Relaxed structures: NaLiNb2Se6

In NaLiNb2Se6, every Na atom was replaced by Rb or Cs. Each began in the structure of NaLiNb2Se6, and the atoms and the lattice relaxed within its symmetry.

CsLiNb2Se6 (R32), unstable to distortion according to a learned potential, relaxed in PBE (Quantum ESPRESSO):
{"group": "R32", "cell": {"a": 7.082, "c": 17.532}, "sites": [["Cs", "3b", 0, 0, 0.5], ["Li", "3a", 0, 0, 0], ["Nb", "6c", 0, 0, 0.2503], ["Se", "9d", 0, 0.6248, 0], ["Se", "9e", 0, 0.4692, 0.5]]}
